Crystal record: Sr2Mn3CuO6 (Fmmm)

The starting structure is that of LiBa2Cu3O6 (Fmmm), with Cu replaced by Mn, Ba replaced by Sr, and Li replaced by Cu.

Method
VASP relaxed the atoms and the lattice in PBE+U, with PBE PAW potentials (O, Mn_pv, Cu, Sr_sv), a 520 eV cutoff, Gaussian smearing of 0.05 eV, U = 3.9 eV on Mn d and 4×4×4 k-points along the computed cell's own vectors. r2SCAN was run once at that geometry, with no U, from the same starting spins. The spins are collinear and spin–orbit coupling is left out, so no moment has an orbital part. An atom's moment is the part within a sphere round it, so the atoms' moments needn't add up to the cell's. In a test, such moments on V to Ni lay typically 0.2 to 0.4 μB from measured ordered moments. In a test, a search of spin orders like the one below ended with antiparallel spins for three in four known antiferromagnets, and with parallel ones for seven in eight ferromagnets.

Computing times, on virtual CPUs of a shared Intel Xeon server
Method | k-points | Work | Runs | Total CPU time
PBE+U (VASP) | 4×4×4 | 1 cell of 24 atoms, relaxed | 8 | 21 h
r2SCAN (VASP) | 4×4×4 | 1 cell of 24 atoms, fixed geometry | 1 | 2.1 h
A total includes any relaxation, mostly from another method's geometry, and further runs for band edges, spin states, other properties or references, whose cells and meshes can differ.

A machine-learned potential finds that the relaxed structure, once disturbed, distorts and gains about 8 meV per atom or more. The PBE+U formation energy is against the pure elements, each relaxed by the same method but with no U on Mn. It includes the fitted corrections of Wang et al. (2021) that the Materials Project uses: −0.687 eV for each O and −1.668 eV for each Mn. In a test on known compounds, such values lay typically 0.05 eV per atom from measured enthalpies, and over 0.18 in one case of ten. It doesn't show whether the crystal is stable against other compounds.

Structure
The crystal is orthorhombic, Fmmm (No. 69), with a = 8.277 Å, b = 11.173 Å, c = 14.163 Å. These and the sites are of the conventional cell, and the computed one has 24 atoms.

Element | Site | Position | Spin moment in PBE+U (μB) | Spin moment in r2SCAN (μB)
O | 32p | 0.3046, 0.1177, 0.0991 | −0.01 | 0.04
O | 16m | 0, 0.1196, 0.1854 | −0.01 | 0.04
Mn | 16n | 0.1611, 0, 0.1542 | 3.36 | 3.20
Mn | 8g | 0.3296, 0, 0 | 3.32 | 3.17
Cu | 8i | 0, 0, 0.3288 | 0.05 | 0.10
Sr | 8f | 1/4, 1/4, 1/4 | −0.01 | 0.00
Sr | 8h | 0, 0.2312, 0 | −0.02 | −0.01

Results
Property | Method and value
Net spin moment of the 24-atom cell | PBE+U gives 20.00 μB, r2SCAN gives 20.00 μB
Formation energy | PBE+U gives −1.963 eV/atom
Volume | PBE+U gives 13.64 Å³ per atom

In PBE+U the state given has parallel spins, and a gap at the computed k-points. Its spins started with sizes of 5 μB on Mn and 1 μB on Cu. The crystal was first relaxed from a start with parallel spins, and two other patterns of signs were then tried at that geometry. The first state is the one given. The nearest other had antiparallel spins that don't cancel, with a net moment of 14.00 μB for this cell, and lay 27 meV per atom of Mn above it. An order that wasn't tried may lie lower. The relaxation kept the symmetry of the atoms and their starting spins. Any distortions of under 0.02 Å were then averaged out.